Relaxed structures: Ni6SiGe

A uniaxial stress strained Ni6SiGe along [0001]. Positive strain is tensile. Indices refer to the conventional cell of the ordered crystal (R-3m). On the cubic axes of the simpler crystal in which Ge and Si aren't told apart, [0001] is of the type <111>. The atoms and the rest of the lattice relaxed, so that the only stress is the imposed one.

Ni6SiGe (R-3m), relaxed in r2SCAN (VASP):
{"group": "R-3m", "cell": {"a": 4.951, "c": 24.244}, "sites": [["Ge", "6c", 0, 0, 0.375], ["Ni", "18h", 0.0027, 0.5014, 0.8739], ["Ni", "18h", 0.0029, 0.5014, 0.6238], ["Si", "6c", 0, 0, 0.1253]]}

Ni6SiGe (R-3m), relaxed in PBEsol (GPAW):
{"group": "R-3m", "cell": {"a": 4.947, "c": 24.223}, "sites": [["Ge", "6c", 0, 0, 0.375], ["Ni", "18h", 0.0025, 0.5013, 0.874], ["Ni", "18h", 0.0026, 0.5013, 0.6239], ["Si", "6c", 0, 0, 0.1252]]}

Ni6SiGe (R-3m), +0.5% uniaxial strain along [0001], relaxed in r2SCAN (VASP):
{"group": "R-3m", "cell": {"a": 4.945, "c": 24.366}, "sites": [["Ge", "6c", 0, 0, 0.375], ["Ni", "18h", 0.0026, 0.5013, 0.8739], ["Ni", "18h", 0.0028, 0.5014, 0.6238], ["Si", "6c", 0, 0, 0.1253]]}

Ni6SiGe (R-3m), +0.5% uniaxial strain along [0001], relaxed in PBEsol (GPAW):
{"group": "R-3m", "cell": {"a": 4.941, "c": 24.344}, "sites": [["Ge", "6c", 0, 0, 0.375], ["Ni", "18h", 0.0024, 0.5012, 0.874], ["Ni", "18h", 0.0026, 0.5013, 0.6239], ["Si", "6c", 0, 0, 0.1252]]}

Ni6SiGe (R-3m), +1% uniaxial strain along [0001], relaxed in r2SCAN (VASP):
{"group": "R-3m", "cell": {"a": 4.939, "c": 24.487}, "sites": [["Ge", "6c", 0, 0, 0.375], ["Ni", "18h", 0.0026, 0.5013, 0.8739], ["Ni", "18h", 0.0027, 0.5014, 0.6238], ["Si", "6c", 0, 0, 0.1253]]}

Ni6SiGe (R-3m), +1% uniaxial strain along [0001], relaxed in PBEsol (GPAW):
{"group": "R-3m", "cell": {"a": 4.935, "c": 24.466}, "sites": [["Ge", "6c", 0, 0, 0.3749], ["Ni", "18h", 0.0024, 0.5012, 0.874], ["Ni", "18h", 0.0025, 0.5012, 0.6239], ["Si", "6c", 0, 0, 0.1252]]}

Ni6SiGe (R-3m), +1.5% uniaxial strain along [0001], relaxed in r2SCAN (VASP):
{"group": "R-3m", "cell": {"a": 4.933, "c": 24.608}, "sites": [["Ge", "6c", 0, 0, 0.375], ["Ni", "18h", 0.0025, 0.5013, 0.8739], ["Ni", "18h", 0.0026, 0.5013, 0.6237], ["Si", "6c", 0, 0, 0.1253]]}

Ni6SiGe (R-3m), +1.5% uniaxial strain along [0001], relaxed in PBEsol (GPAW):
{"group": "R-3m", "cell": {"a": 4.929, "c": 24.587}, "sites": [["Ge", "6c", 0, 0, 0.1251], ["Ni", "18h", 0.0023, 0.5011, 0.374], ["Ni", "18h", 0.0024, 0.5012, 0.1238], ["Si", "6c", 0, 0, 0.3748]]}

Ni6SiGe (R-3m), +1.5% uniaxial strain along [0001], other dimensions held, relaxed in r2SCAN (VASP):
{"group": "R-3m", "cell": {"a": 4.951, "c": 24.608}, "sites": [["Ge", "6c", 0, 0, 0.125], ["Ni", "18h", 0.0026, 0.5013, 0.3739], ["Ni", "18h", 0.0027, 0.5014, 0.1237], ["Si", "6c", 0, 0, 0.3747]]}

Ni6SiGe (R-3m), +1.5% uniaxial strain along [0001], other dimensions held, relaxed in PBEsol (GPAW):
{"group": "R-3m", "cell": {"a": 4.947, "c": 24.587}, "sites": [["Ge", "6c", 0, 0, 0.1251], ["Ni", "18h", 0.0024, 0.5012, 0.374], ["Ni", "18h", 0.0025, 0.5013, 0.1238], ["Si", "6c", 0, 0, 0.3748]]}
